Computed properties of Cd2MgZnSe4 (P2221)

This crystal was derived from CdZnTe2 (I-42d) by making a 2 + 2 superlattice of Zn and Mg (001) planes, then replacing Te by Se.

VASP relaxed the cell in PBEsol, with PBE PAW potentials (Mg, Zn, Se, Cd), a 450 eV cutoff, Gaussian smearing of 0.02 eV. That geometry also served for the hybrid PBE0@PBE (GPAW) and SCAN (VASP). A copy was also relaxed with the machine-learned potential MACE-MPA-0.

Computing times, on virtual CPUs of a shared server
Method | k-points | One run
PBEsol (VASP) | 4×4×2 | not given
SCAN (VASP) | 4×4×2 | not given
PBE0@PBE (GPAW) | 2×2×1 | 3.9 min on 4 CPUs
MACE-MPA-0 | n/a | under 1 s on 1 CPU
One run is the wall time to compute the 16-atom cell from scratch, at fixed geometry with those k-points, plus any analysis of its bands, orbitals and charges, which differs between methods.

data_Cd2MgZnSe4
_symmetry_space_group_name_H-M 'P2221'
_symmetry_Int_Tables_number 17
_cell_length_a 5.949
_cell_length_b 11.861
_cell_length_c 5.923
_cell_angle_alpha 90
_cell_angle_beta 90
_cell_angle_gamma 90
loop_
_atom_site_label
_atom_site_fract_x
_atom_site_fract_y
_atom_site_fract_z
Mg1 0.5 0.1289 0.25
Zn1 0 0.3796 0.25
Cd1 0 0.129 0.75
Cd2 0.5 0.6218 0.25
Se1 0.262 0 0
Se2 0.2252 0.5 0
Se3 0.242 0.2577 0.4805

Mg has 4 Se at 2.56 Å; Zn has 4 Se at 2.45 to 2.46 Å; Cd has 4 Se at 2.64 Å.

Property | Method and value
Band gap (eV) | PBEsol gives 1.11, PBE0@PBE gives 2.86, SCAN gives 1.66
Formation energy (eV/atom) | PBEsol gives −0.744, MACE-MPA-0 gives −0.806
Volume per atom (Å³) | PBEsol gives 26.12, MACE-MPA-0 gives 27.68
Bulk modulus (GPa) | MACE-MPA-0 gives 44
Harmonic-mean electron mass (m_e) | PBEsol gives 0.101
Harmonic-mean hole mass (m_e) | PBEsol gives 0.26

In PBEsol the gap is direct; the valence edge is mainly Se p; the conduction edge is mainly Se s and Cd s.

At 0 K, MACE-MPA-0 finds no imaginary vibration in a supercell of 64 atoms.